Relaxed structures: MoNiP

In MoNiP, one P atom in 9 (3-fold site) was replaced by S, As or Sb. All runs used one cell of 27 atoms, in which the atoms and the lattice relaxed.

MoNiP (P-62m), relaxed in PBE (VASP):
{"group": "P-62m", "cell": {"a": 5.857, "c": 3.747}, "sites": [["Mo", "3g", 0, 0.4139, 0.5], ["Ni", "3f", 0, 0.749, 0], ["P", "1b", 0, 0, 0.5], ["P", "2c", "1/3", "2/3", 0]]}

S substituting for P (3-fold site) in MoNiP (P-62m), 1 in 9, relaxed in PBE (VASP):
{"group": "R3", "cell": {"a": 10.149, "c": 11.229}, "sites": [["Mo", "9b", 0.195, 0.1378, 0.8333], ["Mo", "9b", 0.1952, 0.1373, 0.4995], ["Mo", "9b", 0.1955, 0.7245, 0.8337], ["Ni", "9b", 0.0831, 0.5006, 0.9999], ["Ni", "9b", 0.0833, 0.5009, 0.3333], ["Ni", "9b", 0.0837, 0.5008, 0.6666], ["P", "3a", 0, 0, 0.0003], ["P", "3a", 0, 0, 0.6662], ["P", "9b", 0.0005, 0.3337, 0.5], ["P", "9b", 0.0006, 0.6668, 0.6667], ["S", "3a", 0, 0, 0.3343]]}

As substituting for P (3-fold site) in MoNiP (P-62m), 1 in 9, relaxed in PBE (VASP):
{"group": "R3", "cell": {"a": 10.183, "c": 11.287}, "sites": [["As", "3a", 0, 0, 0.6662], ["Mo", "9b", 0.1925, 0.7248, 0.1643], ["Mo", "9b", 0.1933, 0.725, 0.502], ["Mo", "9b", 0.1943, 0.1372, 0.167], ["Ni", "9b", 0.0762, 0.4964, 0.3338], ["Ni", "9b", 0.0832, 0.2495, 0.3329], ["Ni", "9b", 0.084, 0.5024, 0.6667], ["P", "3a", 0, 0, 0.3341], ["P", "3a", 0, 0, 0.9996], ["P", "9b", 0.0007, 0.3339, 0.8334], ["P", "9b", 0.0011, 0.6674, 0.3333]]}

Sb substituting for P (3-fold site) in MoNiP (P-62m), 1 in 9, relaxed in PBE (VASP):
{"group": "R3", "cell": {"a": 10.256, "c": 11.376}, "sites": [["Mo", "9b", 0.1878, 0.7264, 0.8264], ["Mo", "9b", 0.1903, 0.7264, 0.172], ["Mo", "9b", 0.1927, 0.1357, 0.8343], ["Ni", "9b", 0.0665, 0.4906, 0.0023], ["Ni", "9b", 0.0824, 0.2492, 0.9987], ["Ni", "9b", 0.0848, 0.5052, 0.3332], ["P", "3a", 0, 0, 0.0018], ["P", "3a", 0, 0, 0.6658], ["P", "9b", 0.0017, 0.3348, 0.5005], ["P", "9b", 0.0034, 0.6683, 0.9995], ["Sb", "3a", 0, 0, 0.3315]]}
